Relaxed structures: InGa4N5

One point defect at a time was put into InGa4N5: Ga vacancy (site 1 of 4); H interstitial. The perfect cell has 30 atoms. Its lattice was held, and the atoms relaxed.

InGa4N5 (Cm), relaxed in r2SCAN+D3(BJ)-ATM:
{"group": "Cm", "cell": {"a": 10.754, "b": 3.234, "c": 7.955, "beta": 119.41}, "sites": [["Ga", "2a", 0.2055, 0, 0.8113], ["Ga", "2a", 0.2937, 0.5, 0.1951], ["Ga", "2a", 0.4047, 0, 0.6047], ["Ga", "2a", 0.4962, 0.5, 0.9876], ["In", "2a", 0.0986, 0.5, 0.3987], ["N", "2a", 0.0045, 0, 0.7468], ["N", "2a", 0.0939, 0.5, 0.1267], ["N", "2a", 0.2166, 0, 0.5772], ["N", "2a", 0.3035, 0.5, 0.9563], ["N", "2a", 0.3828, 0, 0.3457]]}

A neutral Ga vacancy (site 1 of 4) in InGa4N5 (Cm), 30-atom cell, spin-polarized, relaxed in r2SCAN:
29
Lattice="5.3895 4.8599 0.0012 -5.3895 4.8599 -0.0012 -3.9181 0 6.9428" pbc="T T T"
N 0.488 8.1 0.892
N 0.572 1.461 0.964
N 0.572 5.019 0.964
Ga 2.422 4.847 1.349
Ga -2.968 6.493 1.348
Ga -3.029 3.24 1.416
N -2.613 1.616 2.412
N -2.613 4.863 2.412
N -2.603 8.1 2.398
In -0.499 1.641 2.758
In -0.499 4.838 2.758
In -0.498 8.1 2.788
N 0.095 3.24 4.007
N -5.324 4.868 4.015
N 0.066 6.472 4.016
Ga -3.415 1.599 4.206
Ga -3.415 4.881 4.206
Ga -3.381 8.1 4.188
N -2.739 3.24 4.982
N -8.271 4.857 5.176
N -2.881 6.483 5.177
Ga -0.931 3.24 5.643
Ga -6.353 4.889 5.628
Ga -0.963 6.451 5.629
N -6.144 3.24 6.617
N -0.465 4.854 6.637
N -5.855 6.486 6.636
Ga 1.48 4.856 6.841
Ga -3.91 6.484 6.84

A neutral Ga vacancy (site 1 of 4) in InGa4N5 (Cm), 30-atom cell, spin-polarized, relaxed in PBEsol:
29
Lattice="5.3858 4.8596 0.0013 -5.3858 4.8596 -0.0013 -3.9153 0 6.9386" pbc="T T T"
N 0.484 8.099 0.895
N 0.572 1.451 0.971
N 0.572 5.028 0.971
Ga 2.422 4.846 1.347
Ga -2.964 6.493 1.345
Ga -3.018 3.24 1.403
N -2.61 1.616 2.407
N -2.61 4.864 2.407
N -2.6 8.099 2.395
In -0.498 1.637 2.756
In -0.498 4.842 2.756
In -0.496 8.099 2.788
N 0.092 3.24 3.997
N -5.321 4.866 4.012
N 0.065 6.473 4.013
Ga -3.407 1.612 4.207
Ga -3.407 4.867 4.207
Ga -3.377 8.099 4.186
N -2.743 3.24 4.986
N -8.27 4.858 5.17
N -2.884 6.481 5.171
Ga -0.945 3.24 5.633
Ga -6.348 4.874 5.633
Ga -0.963 6.465 5.635
N -6.123 3.24 6.617
N -0.467 4.853 6.628
N -5.853 6.486 6.627
Ga 1.476 4.855 6.836
Ga -3.91 6.485 6.835

A neutral Ga vacancy (site 1 of 4) in InGa4N5 (Cm), 30-atom cell, spin-polarized, relaxed in r2SCAN+D3(BJ)-ATM:
29
Lattice="5.3768 4.8509 0.0014 -5.3768 4.8509 -0.0014 -3.9086 0 6.9284" pbc="T T T"
N 0.487 8.085 0.889
N 0.567 1.467 0.956
N 0.567 5.001 0.956
Ga 2.415 4.836 1.346
Ga -2.962 6.482 1.345
Ga -3.021 3.234 1.414
N -2.609 1.612 2.407
N -2.609 4.856 2.407
N -2.597 8.085 2.393
In -0.498 1.639 2.75
In -0.498 4.829 2.75
In -0.496 8.085 2.783
N 0.094 3.234 3.999
N -5.311 4.859 4.006
N 0.066 6.459 4.008
Ga -3.406 1.596 4.199
Ga -3.406 4.872 4.199
Ga -3.373 8.085 4.18
N -2.732 3.234 4.974
N -8.25 4.847 5.165
N -2.873 6.472 5.166
Ga -0.928 3.234 5.633
Ga -6.336 4.879 5.618
Ga -0.96 6.44 5.619
N -6.122 3.234 6.607
N -0.464 4.845 6.624
N -5.841 6.474 6.623
Ga 1.477 4.848 6.827
Ga -3.9 6.471 6.826

A neutral H interstitial in InGa4N5 (Cm), 30-atom cell, relaxed in r2SCAN:
31
Lattice="5.3895 4.8599 0.0012 -5.3895 4.8599 -0.0012 -3.9181 0 6.9428" pbc="T T T"
N 0.538 4.818 0.805
N 0.506 1.592 0.851
N 0.507 8.053 0.856
Ga -3.002 3.188 1.319
Ga 2.403 4.825 1.359
Ga -3.016 6.443 1.356
N -2.629 1.589 2.385
N -2.68 4.811 2.373
N -2.608 8.057 2.388
In -0.579 4.856 2.59
In -0.514 1.66 2.736
In -0.475 8.088 2.761
N -5.33 4.902 3.985
N 0.049 6.386 3.96
Ga -3.409 1.564 4.166
N 0.144 3.34 4.165
Ga -3.407 4.815 4.18
Ga -3.271 8.028 4.2
H 0.283 4.318 4.46
N -2.906 3.182 5.156
N -8.265 4.82 5.177
N -2.866 6.415 5.171
Ga -6.36 4.828 5.617
Ga -0.965 6.417 5.614
Ga -1.047 3.161 5.732
N -5.882 3.191 6.597
N -0.484 4.809 6.643
N -5.874 6.419 6.654
Ga -3.939 3.194 6.826
Ga -3.914 6.451 6.826
Ga -3.913 9.674 6.858

A neutral H interstitial in InGa4N5 (Cm), 30-atom cell, relaxed in PBEsol:
31
Lattice="5.3858 4.8596 0.0013 -5.3858 4.8596 -0.0013 -3.9153 0 6.9386" pbc="T T T"
N 0.539 4.815 0.806
N 0.505 1.593 0.858
N 0.504 8.052 0.861
Ga -3 3.185 1.317
Ga 2.406 4.825 1.358
Ga -3.011 6.442 1.355
N -2.623 1.589 2.385
N -2.676 4.808 2.369
N -2.604 8.056 2.386
In -0.579 4.858 2.584
In -0.513 1.659 2.738
In -0.476 8.086 2.762
N -5.327 4.9 3.981
N 0.05 6.382 3.956
Ga -3.404 1.564 4.166
N 0.141 3.35 4.155
Ga -3.404 4.815 4.176
Ga -3.272 8.024 4.196
H 0.284 4.343 4.461
N -2.905 3.184 5.152
N -2.865 6.412 5.17
N -2.879 9.675 5.175
Ga -6.36 4.827 5.612
Ga -0.964 6.418 5.611
Ga -1.047 3.157 5.724
N -5.876 3.193 6.592
N -0.483 4.806 6.633
N -5.869 6.416 6.649
Ga -3.935 3.191 6.822
Ga -3.912 6.449 6.824
Ga -3.912 9.674 6.858

A neutral H interstitial in InGa4N5 (Cm), 30-atom cell, relaxed in r2SCAN+D3(BJ)-ATM:
31
Lattice="5.3768 4.8509 0.0014 -5.3768 4.8509 -0.0014 -3.9086 0 6.9284" pbc="T T T"
N 0.506 1.589 0.847
N 0.538 4.809 0.8
N 0.505 8.038 0.854
Ga -2.996 3.182 1.316
Ga 2.397 4.817 1.355
Ga -3.01 6.429 1.354
N -2.629 1.586 2.38
N -2.679 4.801 2.369
N -2.606 8.042 2.382
In -0.578 4.843 2.584
In -0.514 1.661 2.73
In -0.475 8.074 2.756
N -5.319 4.894 3.977
N 0.05 6.373 3.953
Ga -3.4 1.562 4.159
N 0.145 3.333 4.161
Ga -3.4 4.808 4.172
Ga -3.263 8.012 4.192
H 0.283 4.311 4.454
N -2.896 3.178 5.143
N -8.246 4.81 5.163
N -2.856 6.403 5.159
Ga -6.346 4.82 5.606
Ga -0.96 6.408 5.604
Ga -1.043 3.154 5.723
N -5.866 3.187 6.584
N -0.48 4.801 6.629
N -5.859 6.406 6.643
Ga -3.927 3.187 6.809
Ga -3.902 6.439 6.81
Ga -3.901 9.656 6.843
